Relaxed structures: Ti3Si

In Ti3Si, every Ti atom was replaced by V, Hf or Ta. Each began in the structure of Ti3Si, and the atoms and the lattice relaxed within its symmetry.

Ti3Si (Pm-3m), relaxed in r2SCAN (our DFT code):
{"group": "Pm-3m", "cell": {"a": 3.96}, "sites": [["Si", "1a", 0, 0, 0], ["Ti", "3c", 0, 0.5, 0.5]]}

Ti3Si (Pm-3m), relaxed in PBEsol (our DFT code):
{"group": "Pm-3m", "cell": {"a": 3.925}, "sites": [["Si", "1a", 0, 0, 0], ["Ti", "3c", 0, 0.5, 0.5]]}

Ti3Si (Pm-3m), relaxed in AM05 (Quantum ESPRESSO):
{"group": "Pm-3m", "cell": {"a": 3.926}, "sites": [["Si", "1a", 0, 0, 0], ["Ti", "3c", 0, 0.5, 0.5]]}

Ti3Si (Pm-3m), relaxed in MS-B86bl (VASP):
{"group": "Pm-3m", "cell": {"a": 3.975}, "sites": [["Si", "1a", 0, 0, 0], ["Ti", "3c", 0, 0.5, 0.5]]}

Ti3Si (Pm-3m), relaxed in LDA (SIESTA):
{"group": "Pm-3m", "cell": {"a": 3.892}, "sites": [["Si", "1a", 0, 0, 0], ["Ti", "3c", 0, 0.5, 0.5]]}

V3Si (Pm-3m), unstable to distortion according to a learned potential, relaxed in r2SCAN (our DFT code):
{"group": "Pm-3m", "cell": {"a": 3.732}, "sites": [["Si", "1a", 0, 0, 0], ["V", "3c", 0, 0.5, 0.5]]}

V3Si (Pm-3m), unstable to distortion according to a learned potential, relaxed in PBEsol (our DFT code):
{"group": "Pm-3m", "cell": {"a": 3.709}, "sites": [["Si", "1a", 0, 0, 0], ["V", "3c", 0, 0.5, 0.5]]}

V3Si (Pm-3m), unstable to distortion according to a learned potential, relaxed in AM05 (Quantum ESPRESSO):
{"group": "Pm-3m", "cell": {"a": 3.707}, "sites": [["Si", "1a", 0, 0, 0], ["V", "3c", 0, 0.5, 0.5]]}

V3Si (Pm-3m), unstable to distortion according to a learned potential, relaxed in MS-B86bl (VASP):
{"group": "Pm-3m", "cell": {"a": 3.742}, "sites": [["Si", "1a", 0, 0, 0], ["V", "3c", 0, 0.5, 0.5]]}

V3Si (Pm-3m), unstable to distortion according to a learned potential, relaxed in LDA (SIESTA):
{"group": "Pm-3m", "cell": {"a": 3.685}, "sites": [["Si", "1a", 0, 0, 0], ["V", "3c", 0, 0.5, 0.5]]}

Hf3Si (Pm-3m), relaxed in AM05 (Quantum ESPRESSO):
{"group": "Pm-3m", "cell": {"a": 4.223}, "sites": [["Hf", "3c", 0, 0.5, 0.5], ["Si", "1a", 0, 0, 0]]}

Hf3Si (Pm-3m), relaxed in MS-B86bl (VASP):
{"group": "Pm-3m", "cell": {"a": 4.239}, "sites": [["Hf", "3c", 0, 0.5, 0.5], ["Si", "1a", 0, 0, 0]]}

Hf3Si (Pm-3m), relaxed in LDA (SIESTA):
{"group": "Pm-3m", "cell": {"a": 4.173}, "sites": [["Hf", "3c", 0, 0.5, 0.5], ["Si", "1a", 0, 0, 0]]}

Ta3Si (Pm-3m), unstable to distortion according to a learned potential, relaxed in r2SCAN (our DFT code):
{"group": "Pm-3m", "cell": {"a": 4.059}, "sites": [["Si", "1a", 0, 0, 0], ["Ta", "3c", 0, 0.5, 0.5]]}

Ta3Si (Pm-3m), unstable to distortion according to a learned potential, relaxed in PBEsol (our DFT code):
{"group": "Pm-3m", "cell": {"a": 4.038}, "sites": [["Si", "1a", 0, 0, 0], ["Ta", "3c", 0, 0.5, 0.5]]}

Ta3Si (Pm-3m), unstable to distortion according to a learned potential, relaxed in AM05 (Quantum ESPRESSO):
{"group": "Pm-3m", "cell": {"a": 4.036}, "sites": [["Si", "1a", 0, 0, 0], ["Ta", "3c", 0, 0.5, 0.5]]}

Ta3Si (Pm-3m), unstable to distortion according to a learned potential, relaxed in MS-B86bl (VASP):
{"group": "Pm-3m", "cell": {"a": 4.049}, "sites": [["Si", "1a", 0, 0, 0], ["Ta", "3c", 0, 0.5, 0.5]]}

Ta3Si (Pm-3m), unstable to distortion according to a learned potential, relaxed in LDA (SIESTA):
{"group": "Pm-3m", "cell": {"a": 4.008}, "sites": [["Si", "1a", 0, 0, 0], ["Ta", "3c", 0, 0.5, 0.5]]}

Hf3Si (Pm-3m), held on the lattice of Ti3Si, relaxed in r2SCAN (our DFT code):
{"group": "Pm-3m", "cell": {"a": 3.96}, "sites": [["Hf", "3c", 0, 0.5, 0.5], ["Si", "1a", 0, 0, 0]]}

Hf3Si (Pm-3m), held on the lattice of Ti3Si, relaxed in PBEsol (our DFT code):
{"group": "Pm-3m", "cell": {"a": 3.925}, "sites": [["Hf", "3c", 0, 0.5, 0.5], ["Si", "1a", 0, 0, 0]]}

Hf3Si (Pm-3m), held on the lattice of Ti3Si, relaxed in AM05 (Quantum ESPRESSO):
{"group": "Pm-3m", "cell": {"a": 3.926}, "sites": [["Hf", "3c", 0, 0.5, 0.5], ["Si", "1a", 0, 0, 0]]}

Hf3Si (Pm-3m), held on the lattice of Ti3Si, relaxed in MS-B86bl (VASP):
{"group": "Pm-3m", "cell": {"a": 3.975}, "sites": [["Hf", "3c", 0, 0.5, 0.5], ["Si", "1a", 0, 0, 0]]}

Hf3Si (Pm-3m), held on the lattice of Ti3Si, relaxed in LDA (SIESTA):
{"group": "Pm-3m", "cell": {"a": 3.892}, "sites": [["Hf", "3c", 0, 0.5, 0.5], ["Si", "1a", 0, 0, 0]]}
